TlNaH2O2 (Pm)

TlNaH2O2 was modelled from RbNaH2O2 (Pm; itself made from NaOH by substitution) by replacing Rb by Tl.

PBEsol: plane-wave DFT (VASP), gave the structure
HSE06@PBE: hybrid DFT (GPAW), at the PBEsol geometry
MACE-MPA-0: machine-learned potential, relaxed for itself

Computing times, on virtual CPUs of a shared server
Method | k-points | One run
PBEsol (VASP) | 6×6×5 | not given
mBJ (VASP) | 6×6×5 | not given
HSE06@PBE (GPAW) | 4×4×3 | 2.7 min on 2 CPUs
MACE-MPA-0 | n/a | under 1 s on 1 CPU
One run is the wall time to compute the 6-atom cell from scratch, at fixed geometry with those k-points, plus any analysis of its bands, orbitals and charges, which differs between methods.

An atom moved by 1.0 Å as the cell relaxed, so its bonds may not be those that it was built with. The cell's proportions changed by 72% as it relaxed. The HSE06@PBE k-mesh misses a band edge, which was reached by a step of 0.77 eV along the PBEsol bands. Spin-orbit coupling is left out of the properties listed below, though the crystal holds Tl.

data_TlNaH2O2
_symmetry_space_group_name_H-M 'Pm'
_symmetry_Int_Tables_number 6
_cell_length_a 4.637
_cell_length_b 3.72
_cell_length_c 5.354
_cell_angle_alpha 90
_cell_angle_beta 111.82
_cell_angle_gamma 90
loop_
_atom_site_label
_atom_site_fract_x
_atom_site_fract_y
_atom_site_fract_z
H1 0.4951 0 0.41
H2 0.4913 0.5 0.604
O1 0.2935 0.5 0.6298
O2 0.6947 0 0.3857
Na1 0.1433 0 0.7781
Tl1 0.8821 0.5 0.1923

Method | Band gap (eV) | Formation energy (eV/atom) | Volume per atom (Å³) | Bulk modulus (GPa)
PBEsol | 1.88 | −1.065 | 14.29 | n/a
HSE06@PBE | 2.81 | n/a | n/a | n/a
MACE-MPA-0 | n/a | −1.178 | 17.28 | 8

In PBEsol the gap is indirect; the valence edge is mainly O p and Tl s; the conduction edge is mainly Tl p and O p.

At 0 K, MACE-MPA-0 finds it unstable, with imaginary vibration in a supercell of 48 atoms (down to 34i cm⁻¹).